NbRu3Ni2Al4 (Amm2)

The starting structure is that of RuAl (Pm-3m), with 2/5 of the Ru replaced by Ni and 1/5 of the Al replaced by Nb in one ordered arrangement.

We optimised the atoms and lattice with plane-wave r2SCAN in our DFT code, keeping the symmetry. We then ran the hybrid HSE06 (our DFT code) on the result. For comparison we relaxed it with PBEsol (our DFT code).

Computing times, on virtual CPUs of a shared AMD EPYC server
Method | k-points | One run
r2SCAN (our DFT code) | 10×7×7 | 2.1 min on 1 CPU
r2SCAN (VASP) | 10×7×7 | not given
PBEsol (our DFT code) | 10×7×7 | 92 s on 1 CPU
r2SCAN+rVV10 (our DFT code) | 10×7×7 | 83 s on 1 CPU
r2SCAN-L (VASP) | 10×7×7 | not given
HISS (our DFT code) | 10×7×7 | 1.7 min on 8 CPUs
HSE06 (our DFT code) | 10×7×7 | 1.7 min on 8 CPUs
One run is the wall time to compute the 10-atom cell from scratch, at fixed geometry with those k-points, plus any analysis of its bands, orbitals and charges, which differs between methods.

The properties listed below are for a state with no moment on Ni. HSE06 tends to make a metal's bands too wide and its moments too large, so a GGA is often nearer to measurement. The density of states is a broadened average over interpolated bands, and can be 20% or more from the value at the Fermi level itself.

{"space_group": "Amm2 (No. 38)", "abc_angstrom": [3.078, 4.181, 20.656], "angles": [90, 90, 90], "sites": [["Al", "2a", 0, 0, 0.9974], ["Al", "2a", 0, 0, 0.2027], ["Al", "2a", 0, 0, 0.8028], ["Al", "2a", 0, 0, 0.3984], ["Ni", "2b", 0.5, 0, 0.0988], ["Ni", "2b", 0.5, 0, 0.9009], ["Nb", "2a", 0, 0, 0.5999], ["Ru", "2b", 0.5, 0, 0.6989], ["Ru", "2b", 0.5, 0, 0.3032], ["Ru", "2b", 0.5, 0, 0.497]]}

Property | Method and value
Formation energy (eV/atom) | r2SCAN gives −0.654, PBEsol gives −0.597
Volume per atom (Å³) | r2SCAN gives 13.29, PBEsol gives 13.18
Bulk modulus (GPa) | PBEsol gives 207
Density of states at E_F (states/eV per atom) | r2SCAN gives 0.48, HSE06 gives 0.32, PBEsol gives 0.52

It has no band gap in r2SCAN. It has none in HISS or HSE06 either.

At 0 K, PBEsol finds no imaginary vibration at the zone centre, though the machine-learned potential SevenNet-0 finds it unstable, with imaginary vibration in a supercell of 80 atoms (down to 93i cm⁻¹).